Crystal record: Hf8NbC6 (C2/m)

This crystal was modelled from Hf3C2 (R-3m) by replacing 11.1% of the Hf by Nb in an ordered pattern.

We optimised the atoms and lattice with plane-wave PBEsol in our DFT code, keeping the symmetry. We then ran the hybrid HSE06 (our DFT code) and the hybrid HSE03 (our DFT code) on the result. For comparison we relaxed it with the machine-learned potential PET-OMAD-S.

Computing times, on virtual CPUs of a shared AMD EPYC server
Method | k-points | One run
PBEsol (our DFT code) | 7×7×4 | 2 min on 1 CPU
r2SCAN (VASP) | 7×7×4 | not given
HSE06 (our DFT code) | 7×7×4 | 2.5 min on 12 CPUs
HSE03 (our DFT code) | 7×7×4 | 74 s on 12 CPUs
PET-OMAD-S | n/a | under 1 s on 1 CPU
One run is the wall time to compute the 15-atom cell from scratch, at fixed geometry with those k-points, plus any analysis of its bands, orbitals and charges, which differs between methods.

The formation energy's elemental references include diamond-cubic C. HSE06 tends to make a metal's bands too wide and its moments too large, so a GGA is often nearer to measurement. HSE03 tends to make a metal's bands too wide and its moments too large, so a GGA is often nearer to measurement. HSE03 is the screened hybrid HSE with about the range that was first printed for it, which is shorter than HSE06's. The density of states is a broadened average over interpolated bands, and can be 20% or more from the value at the Fermi level itself.

The crystal is monoclinic (C2/m). Its primitive cell in POSCAR format:
Hf8NbC6
1.0
-0.0003 -5.6265 0
-4.8722 2.813 0
1.624 -0.9376 -7.8294
C Nb Hf
6 1 8
Direct
0.3309 0.2738 0.8287
0.6691 0.9429 0.8287
0 0.6121 0.8287
0 0.3879 0.1713
0.3309 0.0571 0.1713
0.6691 0.7262 0.1713
0 0 0
0.3334 0.6667 0
0.6666 0.3333 0
0 0.7742 0.3241
0.3339 0.4419 0.3238
0.6661 0.108 0.3238
0.3339 0.892 0.6762
0.6661 0.5581 0.6762
0 0.2258 0.6759

At 0 K, PET-OMAD-S finds no imaginary vibration in a supercell of 60 atoms.

Property | Method and value
Formation energy (eV/atom) | PBEsol gives −0.813, PET-OMAD-S gives −0.823
Volume per atom (Å³) | PBEsol gives 14.31, PET-OMAD-S gives 14.41
Bulk modulus (GPa) | PET-OMAD-S gives 170
Density of states within 0.4 eV of E_F (states/eV per atom) | PBEsol gives 0.48, HSE06 gives 0.38, HSE03 gives 0.41

It has no band gap in PBEsol, and the states at the Fermi level are mainly Hf d. It has none in HSE06 or HSE03 either.